Relaxed structures: SrSi2

In SrSi2, one Sr atom in 10 was replaced by Ca or La. All runs used one cell of 30 atoms, in which the atoms and the lattice relaxed.

Ca substituting for Sr in SrSi2 (I41/amd), 1 in 10, relaxed in r2SCAN (VASP):
{"group": "I-4", "cell": {"a": 9.914, "c": 13.773}, "sites": [["Ca", "2b", 0, 0, 0.5], ["Si", "4e", 0, 0, 0.0841], ["Si", "4f", 0, 0.5, 0.1657], ["Si", "8g", 0.0979, 0.8041, 0.6646], ["Si", "8g", 0.0983, 0.2973, 0.4164], ["Si", "8g", 0.0995, 0.8003, 0.8334], ["Si", "8g", 0.0997, 0.2975, 0.5843], ["Sr", "2d", 0, 0.5, 0.75], ["Sr", "8g", 0.1, 0.3003, 0.9998], ["Sr", "8g", 0.1007, 0.799, 0.2494]]}

Ca substituting for Sr in SrSi2 (I41/amd), 1 in 10, relaxed in PBEsol (VASP):
{"group": "I-4", "cell": {"a": 9.789, "c": 13.697}, "sites": [["Ca", "2b", 0, 0, 0.5], ["Si", "4e", 0, 0, 0.0846], ["Si", "4f", 0, 0.5, 0.1651], ["Si", "8g", 0.0978, 0.8042, 0.6642], ["Si", "8g", 0.0981, 0.2976, 0.4158], ["Si", "8g", 0.0997, 0.8003, 0.8341], ["Si", "8g", 0.1002, 0.2978, 0.5848], ["Sr", "2d", 0, 0.5, 0.75], ["Sr", "8g", 0.1001, 0.3003, 0.9997], ["Sr", "8g", 0.1008, 0.7991, 0.2494]]}

La substituting for Sr in SrSi2 (I41/amd), 1 in 10, relaxed in r2SCAN (VASP):
{"group": "I-4", "cell": {"a": 9.95, "c": 13.763}, "sites": [["La", "2b", 0, 0, 0.5], ["Si", "4e", 0, 0, 0.084], ["Si", "4f", 0, 0.5, 0.1658], ["Si", "8g", 0.0985, 0.2984, 0.4166], ["Si", "8g", 0.0988, 0.8023, 0.6646], ["Si", "8g", 0.099, 0.8012, 0.8336], ["Si", "8g", 0.1009, 0.2986, 0.5845], ["Sr", "2d", 0, 0.5, 0.75], ["Sr", "8g", 0.0997, 0.3005, 0.9997], ["Sr", "8g", 0.1008, 0.7986, 0.249]]}

La substituting for Sr in SrSi2 (I41/amd), 1 in 10, relaxed in PBEsol (VASP):
{"group": "I-4", "cell": {"a": 9.814, "c": 13.69}, "sites": [["La", "2b", 0, 0, 0.5], ["Si", "4e", 0, 0, 0.0844], ["Si", "4f", 0, 0.5, 0.1653], ["Si", "8g", 0.0983, 0.2983, 0.416], ["Si", "8g", 0.0989, 0.8023, 0.6642], ["Si", "8g", 0.0994, 0.8009, 0.8341], ["Si", "8g", 0.1009, 0.2984, 0.585], ["Sr", "2d", 0, 0.5, 0.75], ["Sr", "8g", 0.0998, 0.3005, 0.9997], ["Sr", "8g", 0.1008, 0.7988, 0.249]]}
